Relaxed structures: SrGaGeH

In SrGaGeH, a fraction x of the Ge atoms was replaced by Si. Every composition used one cell of 12 atoms with 3 of these sites, and the atoms and the lattice relaxed.

SrGaGeH (P3m1), relaxed in LDA (Quantum ESPRESSO):
{"group": "P3m1", "cell": {"a": 4.151, "c": 4.772}, "sites": [["Ga", "1c", "2/3", "1/3", 0.555], ["Ge", "1a", 0, 0, 0.4353], ["H", "1c", "2/3", "1/3", 0.918], ["Sr", "1b", "1/3", "2/3", 0.9973]]}

SrGaGeH (P3m1), relaxed in PBE (CP2K):
{"group": "P3m1", "cell": {"a": 4.274, "c": 5.064}, "sites": [["Ga", "1c", "2/3", "1/3", 0.441], ["Ge", "1a", 0, 0, 0.5626], ["H", "1c", "2/3", "1/3", 0.0893], ["Sr", "1b", "1/3", "2/3", 0.0016]]}

Sr3Ga3SiGe2H3 (R3), relaxed in LDA (Quantum ESPRESSO):
{"group": "R3", "cell": {"a": 7.168, "c": 14.323}, "sites": [["Ga", "9b", 0.0032, 0.6669, 0.4824], ["Ge", "3a", 0, 0, 0.1881], ["Ge", "3a", 0, 0, 0.5217], ["H", "9b", 0.0001, 0.6662, 0.0279], ["Si", "3a", 0, 0, 0.8513], ["Sr", "9b", 0.0004, 0.3326, 0.0009]]}

Sr3Ga3SiGe2H3 (R3), relaxed in PBE (CP2K):
{"group": "R3", "cell": {"a": 7.359, "c": 15.146}, "sites": [["Ga", "9b", 0.0052, 0.6671, 0.4811], ["Ge", "3a", 0, 0, 0.1872], ["Ge", "3a", 0, 0, 0.5214], ["H", "9b", 0.0021, 0.6678, 0.3636], ["Si", "3a", 0, 0, 0.8511], ["Sr", "9b", 0.0009, 0.3316, 0.0002]]}

Sr3Ga3Si2GeH3 (R3), relaxed in LDA (Quantum ESPRESSO):
{"group": "R3", "cell": {"a": 7.143, "c": 14.307}, "sites": [["Ga", "9b", 0.0002, 0.6637, 0.4832], ["Ge", "3a", 0, 0, 0.5216], ["H", "9b", 0.0005, 0.6667, 0.3616], ["Si", "3a", 0, 0, 0.1845], ["Si", "3a", 0, 0, 0.8515], ["Sr", "9b", 0.0011, 0.3337, 0.0009]]}

SrGaSiH (P3m1), relaxed in LDA (Quantum ESPRESSO):
{"group": "P3m1", "cell": {"a": 4.109, "c": 4.762}, "sites": [["Ga", "1c", "2/3", "1/3", 0.4519], ["H", "1c", "2/3", "1/3", 0.0857], ["Si", "1a", 0, 0, 0.554], ["Sr", "1b", "1/3", "2/3", 0.0028]]}
